Relaxed structures: Rb6ClBr5

Biaxial strain was applied to Rb6ClBr5 in the (100) plane. Positive strain is tensile. Indices refer to the conventional cell of the ordered crystal (C2/m). On the cubic axes of the simpler crystal in which Cl and Br aren't told apart, (100) is of the type {210}. The atoms and the rest of the lattice relaxed, so that the only stress is the imposed one.

Rb6ClBr5 (C2/m), -1% biaxial strain in the (100) plane, relaxed in r2SCAN (VASP):
{"group": "C2/m", "cell": {"a": 11.676, "b": 8.115, "c": 9.063, "beta": 108.41}, "sites": [["Br", "2c", 0, 0, 0.5], ["Br", "4i", 0.1665, 0, 0.1662], ["Br", "4i", 0.1669, 0.5, 0.1676], ["Cl", "2d", 0, 0.5, 0.5], ["Rb", "4f", 0.25, 0.25, 0.5], ["Rb", "8j", 0.0821, 0.2538, 0.8286]]}

Rb6ClBr5 (C2/m), -1% biaxial strain in the (100) plane, relaxed in PBEsol (VASP):
{"group": "C2/m", "cell": {"a": 11.53, "b": 8.013, "c": 8.949, "beta": 108.42}, "sites": [["Br", "2c", 0, 0, 0.5], ["Br", "4i", 0.1663, 0, 0.1661], ["Br", "4i", 0.167, 0.5, 0.1675], ["Cl", "2d", 0, 0.5, 0.5], ["Rb", "4f", 0.25, 0.25, 0.5], ["Rb", "8j", 0.0821, 0.2538, 0.8287]]}

Rb6ClBr5 (C2/m), -0.5% biaxial strain in the (100) plane, relaxed in r2SCAN (VASP):
{"group": "C2/m", "cell": {"a": 11.641, "b": 8.156, "c": 9.108, "beta": 108.45}, "sites": [["Br", "2c", 0, 0, 0.5], ["Br", "4i", 0.1666, 0, 0.1664], ["Br", "4i", 0.1669, 0.5, 0.1676], ["Cl", "2d", 0, 0.5, 0.5], ["Rb", "4f", 0.25, 0.25, 0.5], ["Rb", "8j", 0.0822, 0.2537, 0.8287]]}

Rb6ClBr5 (C2/m), -0.5% biaxial strain in the (100) plane, relaxed in PBEsol (VASP):
{"group": "C2/m", "cell": {"a": 11.496, "b": 8.053, "c": 8.994, "beta": 108.46}, "sites": [["Br", "2c", 0, 0, 0.5], ["Br", "4i", 0.1664, 0, 0.1663], ["Br", "4i", 0.1671, 0.5, 0.1675], ["Cl", "2d", 0, 0.5, 0.5], ["Rb", "4f", 0.25, 0.25, 0.5], ["Rb", "8j", 0.0822, 0.2537, 0.8287]]}

Rb6ClBr5 (C2/m), +0.5% biaxial strain in the (100) plane, relaxed in r2SCAN (VASP):
{"group": "C2/m", "cell": {"a": 11.57, "b": 8.238, "c": 9.2, "beta": 108.49}, "sites": [["Br", "2c", 0, 0, 0.5], ["Br", "4i", 0.1667, 0, 0.1667], ["Br", "4i", 0.167, 0.5, 0.1677], ["Cl", "2d", 0, 0.5, 0.5], ["Rb", "4f", 0.25, 0.25, 0.5], ["Rb", "8j", 0.0822, 0.2535, 0.8288]]}

Rb6ClBr5 (C2/m), +0.5% biaxial strain in the (100) plane, relaxed in PBEsol (VASP):
{"group": "C2/m", "cell": {"a": 11.423, "b": 8.134, "c": 9.085, "beta": 108.48}, "sites": [["Br", "2c", 0, 0, 0.5], ["Br", "4i", 0.1665, 0, 0.1667], ["Br", "4i", 0.1671, 0.5, 0.1675], ["Cl", "2d", 0, 0.5, 0.5], ["Rb", "4f", 0.25, 0.25, 0.5], ["Rb", "8j", 0.0822, 0.2535, 0.8288]]}

Rb6ClBr5 (C2/m), +1% biaxial strain in the (100) plane, relaxed in r2SCAN (VASP):
{"group": "C2/m", "cell": {"a": 11.533, "b": 8.279, "c": 9.246, "beta": 108.49}, "sites": [["Br", "2c", 0, 0, 0.5], ["Br", "4i", 0.1667, 0, 0.1669], ["Br", "4i", 0.167, 0.5, 0.1677], ["Cl", "2d", 0, 0.5, 0.5], ["Rb", "4f", 0.25, 0.25, 0.5], ["Rb", "8j", 0.0822, 0.2534, 0.8288]]}

Rb6ClBr5 (C2/m), +1% biaxial strain in the (100) plane, relaxed in PBEsol (VASP):
{"group": "C2/m", "cell": {"a": 11.385, "b": 8.175, "c": 9.13, "beta": 108.47}, "sites": [["Br", "2c", 0, 0, 0.5], ["Br", "4i", 0.1665, 0, 0.1669], ["Br", "4i", 0.1671, 0.5, 0.1676], ["Cl", "2d", 0, 0.5, 0.5], ["Rb", "4f", 0.25, 0.25, 0.5], ["Rb", "8j", 0.0823, 0.2534, 0.8289]]}

Rb6ClBr5 (C2/m), +1% biaxial strain in the (100) plane, other dimensions held, relaxed in r2SCAN (VASP):
{"group": "C2/m", "cell": {"a": 11.618, "b": 8.279, "c": 9.246, "beta": 108.65}, "sites": [["Br", "2c", 0, 0, 0.5], ["Br", "4i", 0.1667, 0, 0.1669], ["Br", "4i", 0.1669, 0.5, 0.1677], ["Cl", "2d", 0, 0.5, 0.5], ["Rb", "4f", 0.25, 0.25, 0.5], ["Rb", "8j", 0.0822, 0.2535, 0.8287]]}

Rb6ClBr5 (C2/m), +1% biaxial strain in the (100) plane, other dimensions held, relaxed in PBEsol (VASP):
{"group": "C2/m", "cell": {"a": 11.471, "b": 8.175, "c": 9.13, "beta": 108.65}, "sites": [["Br", "2c", 0, 0, 0.5], ["Br", "4i", 0.1666, 0, 0.1668], ["Br", "4i", 0.167, 0.5, 0.1676], ["Cl", "2d", 0, 0.5, 0.5], ["Rb", "4f", 0.25, 0.25, 0.5], ["Rb", "8j", 0.0822, 0.2535, 0.8288]]}
